Relaxed structures: Gd4PtHg2Ga

A uniaxial stress strained Gd4PtHg2Ga along [010]. Positive strain is tensile. Indices refer to the conventional cell of the ordered crystal (Pmmm). On the tetragonal axes of the simpler crystal in which Ga and Pt aren't told apart, [010] is of the type <100>. The atoms and the rest of the lattice relaxed, so that the only stress is the imposed one.

Gd4PtHg2Ga (Pmmm), spin-polarized, relaxed in PBEsol:
{"group": "Pmmm", "cell": {"a": 3.602, "b": 7.074, "c": 7.356}, "sites": [["Ga", "1d", 0.5, 0, 0.5], ["Gd", "4u", 0, 0.2567, 0.2676], ["Hg", "1b", 0.5, 0, 0], ["Hg", "1f", 0.5, 0.5, 0], ["Pt", "1h", 0.5, 0.5, 0.5]]}

Gd4PtHg2Ga (Pmmm), spin-polarized, relaxed in r2SCAN:
{"group": "Pmmm", "cell": {"a": 3.634, "b": 7.22, "c": 7.386}, "sites": [["Ga", "1d", 0.5, 0, 0.5], ["Gd", "4u", 0, 0.2571, 0.2667], ["Hg", "1b", 0.5, 0, 0], ["Hg", "1f", 0.5, 0.5, 0], ["Pt", "1h", 0.5, 0.5, 0.5]]}

Gd4PtHg2Ga (Pmmm), spin-polarized, relaxed in HSE06:
{"group": "Pmmm", "cell": {"a": 3.616, "b": 7.368, "c": 7.405}, "sites": [["Ga", "1d", 0.5, 0, 0.5], ["Gd", "4u", 0, 0.2584, 0.2674], ["Hg", "1b", 0.5, 0, 0], ["Hg", "1f", 0.5, 0.5, 0], ["Pt", "1h", 0.5, 0.5, 0.5]]}

Gd4PtHg2Ga (Pmmm), spin-polarized, relaxed in HISS:
{"group": "Pmmm", "cell": {"a": 3.618, "b": 7.367, "c": 7.388}, "sites": [["Ga", "1d", 0.5, 0, 0.5], ["Gd", "4u", 0, 0.2579, 0.2673], ["Hg", "1b", 0.5, 0, 0], ["Hg", "1f", 0.5, 0.5, 0], ["Pt", "1h", 0.5, 0.5, 0.5]]}

Gd4PtHg2Ga (Pmmm), -0.75% uniaxial strain along [010], spin-polarized, relaxed in PBEsol:
{"group": "Pmmm", "cell": {"a": 3.611, "b": 7.021, "c": 7.38}, "sites": [["Ga", "1d", 0.5, 0, 0.5], ["Gd", "4u", 0, 0.2564, 0.2677], ["Hg", "1b", 0.5, 0, 0], ["Hg", "1f", 0.5, 0.5, 0], ["Pt", "1h", 0.5, 0.5, 0.5]]}

Gd4PtHg2Ga (Pmmm), -0.75% uniaxial strain along [010], spin-polarized, relaxed in r2SCAN:
{"group": "Pmmm", "cell": {"a": 3.644, "b": 7.165, "c": 7.41}, "sites": [["Ga", "1d", 0.5, 0, 0.5], ["Gd", "4u", 0, 0.2567, 0.2667], ["Hg", "1b", 0.5, 0, 0], ["Hg", "1f", 0.5, 0.5, 0], ["Pt", "1h", 0.5, 0.5, 0.5]]}

Gd4PtHg2Ga (Pmmm), -0.75% uniaxial strain along [010], spin-polarized, relaxed in HISS:
{"group": "Pmmm", "cell": {"a": 3.628, "b": 7.311, "c": 7.408}, "sites": [["Ga", "1d", 0.5, 0, 0.5], ["Gd", "4u", 0, 0.2576, 0.2673], ["Hg", "1b", 0.5, 0, 0], ["Hg", "1f", 0.5, 0.5, 0], ["Pt", "1h", 0.5, 0.5, 0.5]]}

Gd4PtHg2Ga (Pmmm), -1.5% uniaxial strain along [010], spin-polarized, relaxed in PBEsol:
{"group": "Pmmm", "cell": {"a": 3.619, "b": 6.968, "c": 7.405}, "sites": [["Ga", "1d", 0.5, 0, 0.5], ["Gd", "4u", 0, 0.2561, 0.2679], ["Hg", "1b", 0.5, 0, 0], ["Hg", "1f", 0.5, 0.5, 0], ["Pt", "1h", 0.5, 0.5, 0.5]]}

Gd4PtHg2Ga (Pmmm), -1.5% uniaxial strain along [010], spin-polarized, relaxed in r2SCAN:
{"group": "Pmmm", "cell": {"a": 3.654, "b": 7.111, "c": 7.432}, "sites": [["Ga", "1d", 0.5, 0, 0.5], ["Gd", "4u", 0, 0.2563, 0.2668], ["Hg", "1b", 0.5, 0, 0], ["Hg", "1f", 0.5, 0.5, 0], ["Pt", "1h", 0.5, 0.5, 0.5]]}

Gd4PtHg2Ga (Pmmm), -1.5% uniaxial strain along [010], spin-polarized, relaxed in HISS:
{"group": "Pmmm", "cell": {"a": 3.638, "b": 7.256, "c": 7.428}, "sites": [["Ga", "1d", 0.5, 0, 0.5], ["Gd", "4u", 0, 0.2573, 0.2672], ["Hg", "1b", 0.5, 0, 0], ["Hg", "1f", 0.5, 0.5, 0], ["Pt", "1h", 0.5, 0.5, 0.5]]}

Gd4PtHg2Ga (Pmmm), -2.25% uniaxial strain along [010], spin-polarized, relaxed in PBEsol:
{"group": "Pmmm", "cell": {"a": 3.626, "b": 6.915, "c": 7.429}, "sites": [["Ga", "1d", 0.5, 0, 0.5], ["Gd", "4u", 0, 0.2558, 0.2681], ["Hg", "1b", 0.5, 0, 0], ["Hg", "1f", 0.5, 0.5, 0], ["Pt", "1h", 0.5, 0.5, 0.5]]}

Gd4PtHg2Ga (Pmmm), -2.25% uniaxial strain along [010], spin-polarized, relaxed in r2SCAN:
{"group": "Pmmm", "cell": {"a": 3.665, "b": 7.057, "c": 7.453}, "sites": [["Ga", "1d", 0.5, 0, 0.5], ["Gd", "4u", 0, 0.2559, 0.2669], ["Hg", "1b", 0.5, 0, 0], ["Hg", "1f", 0.5, 0.5, 0], ["Pt", "1h", 0.5, 0.5, 0.5]]}

Gd4PtHg2Ga (Pmmm), -2.25% uniaxial strain along [010], spin-polarized, relaxed in HSE06:
{"group": "Pmmm", "cell": {"a": 3.649, "b": 7.201, "c": 7.47}, "sites": [["Ga", "1d", 0.5, 0, 0.5], ["Gd", "4u", 0, 0.2574, 0.2671], ["Hg", "1b", 0.5, 0, 0], ["Hg", "1f", 0.5, 0.5, 0], ["Pt", "1h", 0.5, 0.5, 0.5]]}

Gd4PtHg2Ga (Pmmm), -2.25% uniaxial strain along [010], spin-polarized, relaxed in HISS:
{"group": "Pmmm", "cell": {"a": 3.65, "b": 7.201, "c": 7.45}, "sites": [["Ga", "1d", 0.5, 0, 0.5], ["Gd", "4u", 0, 0.2569, 0.2671], ["Hg", "1b", 0.5, 0, 0], ["Hg", "1f", 0.5, 0.5, 0], ["Pt", "1h", 0.5, 0.5, 0.5]]}

Gd4PtHg2Ga (Pmmm), -2.25% uniaxial strain along [010], other dimensions held, spin-polarized, relaxed in PBEsol:
{"group": "Pmmm", "cell": {"a": 3.602, "b": 6.915, "c": 7.356}, "sites": [["Ga", "1d", 0.5, 0, 0.5], ["Gd", "4u", 0, 0.2556, 0.2675], ["Hg", "1b", 0.5, 0, 0], ["Hg", "1f", 0.5, 0.5, 0], ["Pt", "1h", 0.5, 0.5, 0.5]]}

Gd4PtHg2Ga (Pmmm), -2.25% uniaxial strain along [010], other dimensions held, spin-polarized, relaxed in r2SCAN:
{"group": "Pmmm", "cell": {"a": 3.635, "b": 7.057, "c": 7.384}, "sites": [["Ga", "1d", 0.5, 0, 0.5], ["Gd", "4u", 0, 0.2558, 0.2664], ["Hg", "1b", 0.5, 0, 0], ["Hg", "1f", 0.5, 0.5, 0], ["Pt", "1h", 0.5, 0.5, 0.5]]}

Gd4PtHg2Ga (Pmmm), -2.25% uniaxial strain along [010], other dimensions held, spin-polarized, relaxed in HISS:
{"group": "Pmmm", "cell": {"a": 3.618, "b": 7.201, "c": 7.389}, "sites": [["Ga", "1d", 0.5, 0, 0.5], ["Gd", "4u", 0, 0.2567, 0.2668], ["Hg", "1b", 0.5, 0, 0], ["Hg", "1f", 0.5, 0.5, 0], ["Pt", "1h", 0.5, 0.5, 0.5]]}
